Relaxed structures: Sr2RuGa3

Films of Sr2RuGa3 with (10-10) faces were cut to different thicknesses. Each has the bulk's composition, and bare surfaces. Indices refer to the conventional cell of the ordered crystal (P63/mmc). The in-plane lattice was held at the bulk's, and all atoms relaxed.

Sr2RuGa3 (P63/mmc), relaxed in PBEsol:
{"group": "P6_3/mmc", "cell": {"a": 5.734, "c": 8.751}, "sites": [["Ga", "6h", 0.1534, 0.3068, 0.75], ["Ru", "2a", 0, 0, 0], ["Sr", "4f", "1/3", "2/3", 0.0498]]}

Sr2RuGa3 (P63/mmc), relaxed in r2SCAN+rVV10:
{"group": "P6_3/mmc", "cell": {"a": 5.786, "c": 8.773}, "sites": [["Ga", "6h", 0.1513, 0.3026, 0.75], ["Ru", "2a", 0, 0, 0], ["Sr", "4f", "1/3", "2/3", 0.0494]]}

The (10-10) surface of Sr2RuGa3 (P63/mmc), 5.0 Å film, relaxed in r2SCAN:
12
Lattice="5.8372 0 0 0 8.7815 0 0 0 16.3062" pbc="T T F"
Sr 0 0.224 6.327
Sr 0 4.167 6.327
Ga 2.919 2.195 6.434
Ga 1.54 6.586 7.732
Ga 4.297 6.586 7.732
Ru 2.919 0 8.153
Ru 2.919 4.391 8.153
Ga 1.54 2.195 8.574
Ga 4.297 2.195 8.574
Ga 2.919 6.586 9.872
Sr 0 4.615 9.979
Sr 0 8.558 9.979

The (10-10) surface of Sr2RuGa3 (P63/mmc), 5.0 Å film, relaxed in PBEsol:
12
Lattice="5.7334 0 0 0 8.7518 0 0 0 16.3062" pbc="T T F"
Sr 0 0.248 6.348
Sr 0 4.128 6.348
Ga 2.867 2.188 6.464
Ga 1.479 6.564 7.703
Ga 4.254 6.564 7.703
Ru 2.867 0 8.153
Ru 2.867 4.376 8.153
Ga 1.479 2.188 8.603
Ga 4.254 2.188 8.603
Ga 2.867 6.564 9.842
Sr 0 4.624 9.958
Sr 0 8.504 9.958

The (10-10) surface of Sr2RuGa3 (P63/mmc), 5.0 Å film, relaxed in r2SCAN+rVV10:
12
Lattice="5.7859 0 0 0 8.7721 0 0 0 16.3062" pbc="T T F"
Sr 0 0.226 6.322
Sr 0 4.16 6.322
Ga 2.893 2.193 6.443
Ga 1.516 6.579 7.73
Ga 4.27 6.579 7.73
Ru 2.893 0 8.153
Ru 2.893 4.386 8.153
Ga 1.516 2.193 8.576
Ga 4.27 2.193 8.576
Ga 2.893 6.579 9.863
Sr 0 4.612 9.984
Sr 0 8.546 9.984

The (10-10) surface of Sr2RuGa3 (P63/mmc), 9.9 Å film, relaxed in r2SCAN:
24
Lattice="5.8372 0 0 0 8.7815 0 0 0 21.2655" pbc="T T F"
Sr 0 0.285 6.398
Sr 0 4.106 6.398
Ga 2.919 2.195 6.696
Ga 1.657 6.586 7.496
Ga 4.18 6.586 7.496
Ru 2.919 4.398 8.153
Ru 2.919 8.774 8.153
Ga 1.543 2.195 8.872
Ga 4.294 2.195 8.872
Sr 0 4.836 9.817
Ga 2.919 6.586 9.777
Sr 0 8.337 9.817
Sr 2.919 0.445 11.448
Sr 2.919 3.946 11.448
Ga 0 2.195 11.489
Ga 1.376 6.586 12.394
Ga 4.461 6.586 12.394
Ru 0 0.007 13.113
Ru 0 4.383 13.113
Ga 1.262 2.195 13.77
Ga 4.576 2.195 13.77
Ga 0 6.586 14.569
Sr 2.919 4.675 14.867
Sr 2.919 8.497 14.867

The (10-10) surface of Sr2RuGa3 (P63/mmc), 9.9 Å film, relaxed in PBEsol:
24
Lattice="5.7334 0 0 0 8.7518 0 0 0 21.2655" pbc="T T F"
Sr 0 0.302 6.451
Sr 0 4.074 6.451
Ga 2.867 2.188 6.728
Ga 1.601 6.564 7.524
Ga 4.132 6.564 7.524
Ru 2.867 4.381 8.183
Ru 2.867 8.747 8.183
Ga 1.491 2.188 8.907
Ga 4.243 2.188 8.907
Sr 0 4.826 9.828
Ga 2.867 6.564 9.807
Sr 0 8.302 9.828
Sr 2.867 0.45 11.437
Sr 2.867 3.926 11.437
Ga 0 2.188 11.458
Ga 1.376 6.564 12.359
Ga 4.357 6.564 12.359
Ru 0 0.005 13.083
Ru 0 4.371 13.083
Ga 1.265 2.188 13.742
Ga 4.468 2.188 13.742
Ga 0 6.564 14.537
Sr 2.867 4.678 14.814
Sr 2.867 8.449 14.814

The (10-10) surface of Sr2RuGa3 (P63/mmc), 9.9 Å film, relaxed in r2SCAN+rVV10:
24
Lattice="5.7859 0 0 0 8.7721 0 0 0 21.2655" pbc="T T F"
Sr 0 0.289 6.41
Sr 0 4.097 6.41
Ga 2.893 2.193 6.72
Ga 1.635 6.579 7.514
Ga 4.151 6.579 7.514
Ru 2.893 4.393 8.167
Ru 2.893 8.765 8.167
Ga 1.519 2.193 8.89
Ga 4.267 2.193 8.89
Sr 0 4.836 9.82
Ga 2.893 6.579 9.795
Sr 0 8.322 9.82
Sr 2.893 0.45 11.445
Sr 2.893 3.936 11.445
Ga 0 2.193 11.471
Ga 1.374 6.579 12.375
Ga 4.412 6.579 12.375
Ru 0 0.007 13.098
Ru 0 4.379 13.098
Ga 1.258 2.193 13.751
Ga 4.528 2.193 13.751
Ga 0 6.579 14.546
Sr 2.893 4.675 14.856
Sr 2.893 8.483 14.856

The (10-10) surface of Sr2RuGa3 (P63/mmc), 14.9 Å film, relaxed in r2SCAN:
36
Lattice="5.8372 0 0 0 8.7815 0 0 0 26.2248" pbc="T T F"
Sr 0 0.283 6.339
Sr 0 4.108 6.339
Ga 2.919 2.195 6.627
Ga 1.654 6.586 7.465
Ga 4.183 6.586 7.465
Ru 2.919 4.396 8.082
Ru 2.919 8.776 8.082
Ga 1.552 2.195 8.806
Ga 4.285 2.195 8.806
Ga 2.919 6.586 9.744
Sr 0 4.801 9.775
Sr 0 8.372 9.775
Sr 2.919 0.457 11.443
Sr 2.919 3.934 11.443
Ga 0 2.195 11.621
Ga 1.324 6.586 12.321
Ga 4.514 6.586 12.321
Ru 0 0 13.112
Ru 0 4.391 13.112
Ga 1.324 2.195 13.904
Ga 4.514 2.195 13.904
Ga 0 6.586 14.604
Sr 2.919 4.848 14.782
Sr 2.919 8.324 14.782
Sr 0 0.41 16.449
Sr 0 3.981 16.449
Ga 2.919 2.195 16.48
Ga 1.552 6.586 17.419
Ga 4.285 6.586 17.419
Ru 2.919 0.006 18.143
Ru 2.919 4.385 18.143
Ga 1.654 2.195 18.76
Ga 4.183 2.195 18.76
Ga 2.919 6.586 19.598
Sr 0 4.673 19.886
Sr 0 8.499 19.886

The (10-10) surface of Sr2RuGa3 (P63/mmc), 14.9 Å film, relaxed in PBEsol:
36
Lattice="5.7334 0 0 0 8.7518 0 0 0 26.2248" pbc="T T F"
Sr 0 0.302 6.447
Sr 0 4.074 6.447
Ga 2.867 2.188 6.722
Ga 1.6 6.564 7.535
Ga 4.133 6.564 7.535
Ru 2.867 4.379 8.159
Ru 2.867 8.748 8.159
Ga 1.495 2.188 8.903
Ga 4.238 2.188 8.903
Sr 0 4.799 9.832
Ga 2.867 6.564 9.818
Sr 0 8.329 9.832
Sr 2.867 0.46 11.47
Sr 2.867 3.916 11.47
Ga 0 2.188 11.601
Ga 1.326 6.564 12.333
Ga 4.408 6.564 12.333
Ru 0 0 13.112
Ru 0 4.376 13.112
Ga 1.326 2.188 13.891
Ga 4.408 2.188 13.891
Ga 0 6.564 14.624
Sr 2.867 4.836 14.755
Sr 2.867 8.292 14.755
Sr 0 0.423 16.393
Ga 2.867 2.188 16.407
Sr 0 3.953 16.393
Ga 1.495 6.564 17.321
Ga 4.238 6.564 17.321
Ru 2.867 0.004 18.066
Ru 2.867 4.372 18.066
Ga 1.6 2.188 18.689
Ga 4.133 2.188 18.689
Ga 2.867 6.564 19.503
Sr 0 4.677 19.778
Sr 0 8.45 19.778

The (10-10) surface of Sr2RuGa3 (P63/mmc), 14.9 Å film, relaxed in r2SCAN+rVV10:
36
Lattice="5.7859 0 0 0 8.7721 0 0 0 26.2248" pbc="T T F"
Sr 0 0.286 6.373
Sr 0 4.1 6.373
Ga 2.893 2.193 6.676
Ga 1.632 6.579 7.503
Ga 4.153 6.579 7.503
Ru 2.893 4.39 8.119
Ru 2.893 8.768 8.119
Ga 1.527 2.193 8.85
Ga 4.259 2.193 8.85
Sr 0 4.803 9.799
Ga 2.893 6.579 9.781
Sr 0 8.355 9.799
Sr 2.893 0.463 11.456
Sr 2.893 3.923 11.456
Ga 0 2.193 11.616
Ga 1.323 6.579 12.326
Ga 4.463 6.579 12.326
Ru 0 0 13.112
Ru 0 4.386 13.112
Ga 1.323 2.193 13.899
Ga 4.463 2.193 13.899
Ga 0 6.579 14.609
Sr 2.893 4.849 14.768
Sr 2.893 8.309 14.768
Sr 0 0.417 16.425
Ga 2.893 2.193 16.444
Sr 0 3.969 16.425
Ga 1.527 6.579 17.375
Ga 4.259 6.579 17.375
Ru 2.893 0.004 18.106
Ru 2.893 4.382 18.106
Ga 1.632 2.193 18.721
Ga 4.153 2.193 18.721
Ga 2.893 6.579 19.548
Sr 0 4.672 19.852
Sr 0 8.486 19.852
